Relaxed structures: Cd3Zn2Se4Te

Films of Cd3Zn2Se4Te with (010) faces were cut to different thicknesses. Each has the bulk's composition, and bare surfaces. Indices refer to the conventional cell of the ordered crystal (Cm). The in-plane lattice was held at the bulk's, and all atoms relaxed.

The (010) surface of Cd3Zn2Se4Te (Cm), 4.3 Å film, relaxed in PBE (VASP):
20
Lattice="12.9657 0 0 -2.9995 10.1457 0 0 0 15.1558" pbc="T T F"
Te 5.559 2.528 5.947
Se 7.05 6.754 6.088
Se 11.426 0.787 6.406
Se 1.004 8.472 6.497
Se -0.423 4.669 6.586
Cd 5.225 5.101 7.008
Cd 6.63 9.135 7.103
Cd 3.772 0.837 7.289
Zn 10.939 2.98 7.328
Zn -0.6 6.929 7.492
Zn 7.383 1.856 7.664
Zn 2.957 8.053 7.828
Cd 8.755 5.91 7.867
Cd 0.241 0.028 8.148
Cd 1.647 4.062 8.052
Se 4.56 9.742 8.57
Se 8.987 3.399 8.659
Se 3.443 5.86 8.749
Se 2.067 1.681 9.068
Te 10.542 7.601 9.208

The (010) surface of Cd3Zn2Se4Te (Cm), 6.5 Å film, relaxed in PBE (VASP):
30
Lattice="12.9657 0 0 -2.9995 10.1457 0 0 0 17.3116" pbc="T T F"
Te 5.937 2.458 6.248
Se 11.392 0.794 6.343
Se 7.124 6.721 6.287
Se -0.243 4.555 6.378
Se 1.385 8.355 6.465
Cd 3.849 0.738 6.902
Cd 5.195 5.066 6.866
Cd 6.526 9.188 6.905
Zn 10.923 3.063 7.037
Zn -0.466 6.883 6.978
Cd 12.665 0.271 8.656
Se 2.045 1.594 8.656
Zn 7.053 2.019 8.656
Se 9.14 3.528 8.656
Cd 1.15 4.151 8.656
Se 3.357 5.727 8.656
Cd 8.272 6.141 8.656
Te 10.651 7.696 8.656
Zn 2.547 8.115 8.656
Se 4.584 9.691 8.656
Zn 10.923 3.063 10.274
Zn -0.466 6.883 10.333
Cd 3.849 0.738 10.41
Cd 5.195 5.066 10.445
Cd 6.526 9.188 10.407
Se 1.385 8.355 10.846
Se -0.243 4.555 10.933
Se 11.392 0.794 10.968
Se 7.124 6.721 11.025
Te 5.937 2.458 11.064

The (010) surface of Cd3Zn2Se4Te (Cm), 8.6 Å film, relaxed in PBE (VASP):
40
Lattice="12.9657 0 0 -2.9995 10.1457 0 0 0 19.4673" pbc="T T F"
Te 5.915 2.483 6.176
Se 7.106 6.69 6.234
Se 11.371 0.781 6.265
Se -0.26 4.572 6.34
Se 1.38 8.39 6.468
Cd 3.901 0.763 7.049
Cd 5.219 5.052 7.022
Cd 6.591 9.136 7.005
Zn 10.993 3.022 7.115
Zn -0.414 6.878 7.069
Cd 12.798 0.177 8.408
Zn 7.185 1.99 8.45
Cd 8.424 6.026 8.436
Cd 1.217 4.155 8.509
Zn 2.631 8.137 8.568
Se 2.065 1.608 8.736
Se 4.654 9.678 8.715
Se 9.242 3.449 8.753
Se 3.377 5.753 8.764
Te -2.233 7.644 8.767
Se 11.359 0.68 10.703
Te 5.749 2.571 10.7
Se 7.048 6.681 10.731
Se 1.259 8.522 10.715
Se -0.329 4.605 10.752
Zn 10.613 3.064 10.9
Cd 3.441 0.953 11.032
Zn -0.797 7.063 11.018
Cd 6.2 9.228 10.958
Cd 4.815 5.25 11.059
Zn 7.568 1.805 12.398
Cd 8.884 5.836 12.419
Zn 3.011 8.095 12.352
Cd -2.763 10.125 12.445
Cd 1.608 4.063 12.462
Se 9.363 3.317 12.999
Se 4.723 9.645 13.127
Se 2.123 1.617 13.233
Se 3.388 5.854 13.202
Te -2.067 7.556 13.292
